PbGe2Si3N8 (R-3m)

PbGe2Si3N8 was built from SnGe2Si3N8 (R-3m; itself made from Ge3N4 by substitution) by replacing Sn by Pb.

How was it computed?
Our DFT code relaxed the cell in r2SCAN, with our DFT code's soft PAW datasets, plane waves to 500 eV, Gaussian smearing of 0.02 eV. That geometry also served for the hybrid HSE06 (VASP).

Computing times, on virtual CPUs of a shared AMD EPYC server
Method | k-points | One run
r2SCAN (our DFT code) | 5×5×5 | 20 s on 1 CPU
GLLB-SC (GPAW) | 5×5×5 | not given
ωB97X (VASP) | 3×3×3 | not given
HSE06 (VASP) | 3×3×3 | not given
One run is the wall time to compute the 14-atom cell from scratch, at fixed geometry with those k-points, plus any analysis of its bands, orbitals and charges, which differs between methods.

Spin-orbit coupling is left out of the properties listed below, though the crystal holds Pb. For the thermal conductivity, force constants were fitted to randomly displaced supercells, with k-meshes of their own, for the phonons' Boltzmann equation with three-phonon, four-phonon and isotope scattering. The crystal is perfect, ordered and at its 0 K volume, and conduction and scattering by electrons are left out. With r2SCAN or PBEsol, half of about 90 measured crystals came within a fifth and nine in ten within a factor of 2, not counting the softest and most anharmonic, for which no value is given. Heat that tunnels between modes is added, by Wigner's formula. A random alloy can conduct several times less than an ordered one, and tens of times less if its masses differ widely. A learned potential lacks long-range dipole forces, and is typically 10 to 25% from DFT.

Where are the atoms?
The crystal is trigonal (R-3m). Its primitive cell in extended XYZ format, in Å:
14
Lattice="2.8725 1.6585 4.8639 -2.8725 1.6585 4.8639 0 -3.3169 4.8639" pbc="T T T"
N 0 0 3.517
N 1.495 -0.863 8.282
N -1.495 -0.863 8.282
N 0 1.726 8.282
N 1.495 0.863 6.31
N 0 -1.726 6.31
N 0 0 11.075
N -1.495 0.863 6.31
Si 1.436 0.829 2.432
Si 0 -1.658 2.432
Si -1.436 0.829 2.432
Ge 0 0 9.013
Ge 0 0 5.579
Pb 0 0 0

What is known of its stability?
At 0 K, r2SCAN finds no imaginary vibration at the zone centre.

What does the calculation predict?
Property | Method and value
Band gap (eV) | r2SCAN gives 1.15, HSE06 gives 1.97
Formation energy (eV/atom) | r2SCAN gives −0.226
Volume per atom (Å³) | r2SCAN gives 9.93
Mean lattice thermal conductivity at 300 K (W/(m K)) | r2SCAN gives 17.3

In r2SCAN the gap is indirect; the valence edge is mainly N p. In our DFT code, PBEsol gives a formation energy of −0.276 eV/atom (while in VASP it gives −0.320 eV/atom). ωB97X typically makes a semiconductor's gap 4.2 eV too wide. The hybrid ωB97X in the program VASP disagrees on the band gap, giving 6.84 eV. Local-orbital LDA in the program CP2K disagrees on the formation energy, giving −0.612 eV/atom.